Relaxed structures: Mg

A uniaxial stress strained pure Mg along [11-20]. Positive strain is tensile. The atoms and the rest of the lattice relaxed, so that the only stress is the imposed one.

Mg (P63/mmc), relaxed in MS-B86bl (VASP):
{"group": "P6_3/mmc", "cell": {"a": 3.229, "c": 5.175}, "sites": [["Mg", "2c", "1/3", "2/3", 0.25]]}

Mg (P63/mmc), relaxed in r2SCAN+D3(BJ) (VASP):
{"group": "P6_3/mmc", "cell": {"a": 3.158, "c": 5.056}, "sites": [["Mg", "2c", "1/3", "2/3", 0.25]]}

Mg (P63/mmc), relaxed in WC (SIESTA):
{"group": "P6_3/mmc", "cell": {"a": 3.19, "c": 5.118}, "sites": [["Mg", "2c", "1/3", "2/3", 0.25]]}

Mg (P63/mmc), -1.2% uniaxial strain along [11-20], relaxed in r2SCAN (our DFT code):
{"group": "Cmcm", "cell": {"a": 3.153, "b": 5.545, "c": 5.127}, "sites": [["Mg", "4c", 0, 0.3349, 0.25]]}

Mg (P63/mmc), -1.2% uniaxial strain along [11-20], relaxed in PBEsol (our DFT code):
{"group": "Cmcm", "cell": {"a": 3.154, "b": 5.549, "c": 5.114}, "sites": [["Mg", "4c", 0, 0.3349, 0.25]]}

Mg (P63/mmc), -1.2% uniaxial strain along [11-20], relaxed in AM05 (VASP):
{"group": "Cmcm", "cell": {"a": 3.155, "b": 5.551, "c": 5.123}, "sites": [["Mg", "4c", 0, 0.3351, 0.25]]}

Mg (P63/mmc), -1.2% uniaxial strain along [11-20], relaxed in MS-B86bl (VASP):
{"group": "Cmcm", "cell": {"a": 3.19, "b": 5.609, "c": 5.19}, "sites": [["Mg", "4c", 0, 0.3345, 0.25]]}

Mg (P63/mmc), -1.2% uniaxial strain along [11-20], relaxed in r2SCAN+D3(BJ) (VASP):
{"group": "Cmcm", "cell": {"a": 3.12, "b": 5.484, "c": 5.074}, "sites": [["Mg", "4c", 0, 0.335, 0.25]]}

Mg (P63/mmc), -1.2% uniaxial strain along [11-20], relaxed in WC (SIESTA):
{"group": "Cmcm", "cell": {"a": 3.152, "b": 5.55, "c": 5.126}, "sites": [["Mg", "4c", 0, 0.3346, 0.25]]}

Mg (P63/mmc), -2.4% uniaxial strain along [11-20], relaxed in r2SCAN (our DFT code):
{"group": "Cmcm", "cell": {"a": 3.115, "b": 5.569, "c": 5.139}, "sites": [["Mg", "4c", 0, 0.3366, 0.25]]}

Mg (P63/mmc), -2.4% uniaxial strain along [11-20], relaxed in PBEsol (our DFT code):
{"group": "Cmcm", "cell": {"a": 3.115, "b": 5.581, "c": 5.134}, "sites": [["Mg", "4c", 0, 0.3365, 0.25]]}

Mg (P63/mmc), -2.4% uniaxial strain along [11-20], relaxed in AM05 (VASP):
{"group": "Cmcm", "cell": {"a": 3.116, "b": 5.582, "c": 5.141}, "sites": [["Mg", "4c", 0, 0.3368, 0.25]]}

Mg (P63/mmc), -2.4% uniaxial strain along [11-20], relaxed in MS-B86bl (VASP):
{"group": "Cmcm", "cell": {"a": 3.152, "b": 5.632, "c": 5.207}, "sites": [["Mg", "4c", 0, 0.3357, 0.25]]}

Mg (P63/mmc), -2.4% uniaxial strain along [11-20], relaxed in r2SCAN+D3(BJ) (VASP):
{"group": "Cmcm", "cell": {"a": 3.082, "b": 5.506, "c": 5.085}, "sites": [["Mg", "4c", 0, 0.3366, 0.25]]}

Mg (P63/mmc), -2.4% uniaxial strain along [11-20], relaxed in WC (SIESTA):
{"group": "Cmcm", "cell": {"a": 3.114, "b": 5.576, "c": 5.137}, "sites": [["Mg", "4c", 0, 0.3359, 0.25]]}

Mg (P63/mmc), -3.6% uniaxial strain along [11-20], relaxed in r2SCAN (our DFT code):
{"group": "Cmcm", "cell": {"a": 3.077, "b": 5.605, "c": 5.147}, "sites": [["Mg", "4c", 0, 0.3385, 0.25]]}

Mg (P63/mmc), -3.6% uniaxial strain along [11-20], relaxed in PBEsol (our DFT code):
{"group": "Cmcm", "cell": {"a": 3.077, "b": 5.606, "c": 5.146}, "sites": [["Mg", "4c", 0, 0.3379, 0.25]]}

Mg (P63/mmc), -3.6% uniaxial strain along [11-20], relaxed in AM05 (VASP):
{"group": "Cmcm", "cell": {"a": 3.078, "b": 5.608, "c": 5.152}, "sites": [["Mg", "4c", 0, 0.3384, 0.25]]}

Mg (P63/mmc), -3.6% uniaxial strain along [11-20], relaxed in MS-B86bl (VASP):
{"group": "Cmcm", "cell": {"a": 3.113, "b": 5.671, "c": 5.216}, "sites": [["Mg", "4c", 0, 0.3371, 0.25]]}

Mg (P63/mmc), -3.6% uniaxial strain along [11-20], relaxed in r2SCAN+D3(BJ) (VASP):
{"group": "Cmcm", "cell": {"a": 3.044, "b": 5.543, "c": 5.092}, "sites": [["Mg", "4c", 0, 0.3385, 0.25]]}

Mg (P63/mmc), -3.6% uniaxial strain along [11-20], relaxed in WC (SIESTA):
{"group": "Cmcm", "cell": {"a": 3.075, "b": 5.6, "c": 5.149}, "sites": [["Mg", "4c", 0, 0.3374, 0.25]]}

Mg (P63/mmc), -3.6% uniaxial strain along [11-20], other dimensions held, relaxed in r2SCAN (our DFT code):
{"group": "Cmcm", "cell": {"a": 3.077, "b": 5.528, "c": 5.112}, "sites": [["Mg", "4c", 0, 0.3373, 0.25]]}

Mg (P63/mmc), -3.6% uniaxial strain along [11-20], other dimensions held, relaxed in PBEsol (our DFT code):
{"group": "Cmcm", "cell": {"a": 3.077, "b": 5.528, "c": 5.099}, "sites": [["Mg", "4c", 0, 0.3369, 0.25]]}

Mg (P63/mmc), -3.6% uniaxial strain along [11-20], other dimensions held, relaxed in AM05 (VASP):
{"group": "Cmcm", "cell": {"a": 3.078, "b": 5.53, "c": 5.109}, "sites": [["Mg", "4c", 0, 0.3372, 0.25]]}

Mg (P63/mmc), -3.6% uniaxial strain along [11-20], other dimensions held, relaxed in MS-B86bl (VASP):
{"group": "Cmcm", "cell": {"a": 3.113, "b": 5.593, "c": 5.175}, "sites": [["Mg", "4c", 0, 0.3364, 0.25]]}

Mg (P63/mmc), -3.6% uniaxial strain along [11-20], other dimensions held, relaxed in r2SCAN+D3(BJ) (VASP):
{"group": "Cmcm", "cell": {"a": 3.044, "b": 5.47, "c": 5.056}, "sites": [["Mg", "4c", 0, 0.3373, 0.25]]}

Mg (P63/mmc), -3.6% uniaxial strain along [11-20], other dimensions held, relaxed in WC (SIESTA):
{"group": "Cmcm", "cell": {"a": 3.075, "b": 5.526, "c": 5.118}, "sites": [["Mg", "4c", 0, 0.3364, 0.25]]}
